Computed properties of Zr2TiAg (P42/mmc)

This crystal was derived from Zr2TiAu (P42/mmc) by replacing Au by Ag.

How was it computed?
Our DFT code relaxed the cell in r2SCAN, with our DFT code's soft PAW datasets, plane waves to 500 eV, Gaussian smearing of 0.1 eV. A copy was also relaxed with PBEsol (our DFT code).

Computing times, on virtual CPUs of a shared AMD EPYC server
Method | k-points | One run
r2SCAN (our DFT code) | 7×7×7 | 55 s on 1 CPU
PBEsol (our DFT code) | 7×7×7 | 35 s on 1 CPU
MS-B86bl (VASP) | 7×7×7 | not given
r2SCAN+SOC (our DFT code) | 7×7×7 | 68 s on 2 CPUs
HSE06 (our DFT code) | 6×6×6 | 52 s on 6 CPUs
PBEsol+DMFT (w2dynamics) | 6×6×6 | not given
One run is the wall time to compute the 8-atom cell from scratch, at fixed geometry with those k-points, plus any analysis of its bands, orbitals and charges, which differs between methods. DMFT's k-points and times are for primitive cells, which can have fewer atoms, and one run covers its bands and all the iterations of its loop.

The resistivity is only the part that phonons cause in a perfect, ordered crystal, by the Boltzmann equation with harmonic phonons and no thermal expansion. In tests, half of 74 compounds measured 1.1 to 2 times r2SCAN's value, or 1.2 to 2.1 times PBEsol's, in part from their defects. A quarter measured more, carbides often several times as much, and a few about a third less than was computed. With a mean free path under about 3 nm a real metal's resistivity begins to saturate. That is left out, and may be why PBEsol puts titanium's and vanadium's about 25% high. Vanadium's is 60% high in r2SCAN, which makes its coupling too strong. The mean over directions is the inverse of the mean conductivity, and is near a polycrystal's value.

Where are the atoms?
Tetragonal, P42/mmc (No. 131), with a = 5.424 Å, c = 5.407 Å
Ti 2f (1/2, 1/2, 1/4)
Zr 4j (0.254, 0, 0)
Ag 2c (0, 1/2, 0)

What is known of its stability?
At 0 K, r2SCAN finds no imaginary vibration in a supercell of 64 atoms. In r2SCAN it is unstable against its elements.

What does the calculation predict?
Formation energy (eV/atom): r2SCAN gives 0.040, PBEsol gives −0.012
Volume per atom (Å³): r2SCAN gives 19.89, PBEsol gives 19.21
Resistivity from phonons at 300 K (mean over directions), in μΩ cm: r2SCAN gives 77.7, PBEsol gives 64.4
Bulk modulus (GPa): PBEsol gives 116

It has no band gap in r2SCAN, and the states at the Fermi level are mainly Zr d and Ti d. It has none in HSE06 either. Dynamical mean-field theory (PBEsol+DMFT in w2dynamics; U = 3.7 eV and J = 0.57 eV on Ti d) describes the paramagnet at 600 K. Such results depend on U and J. The paramagnet is a Fermi liquid. It has a mass enhancement of 1.2 and no large unscreened d moment.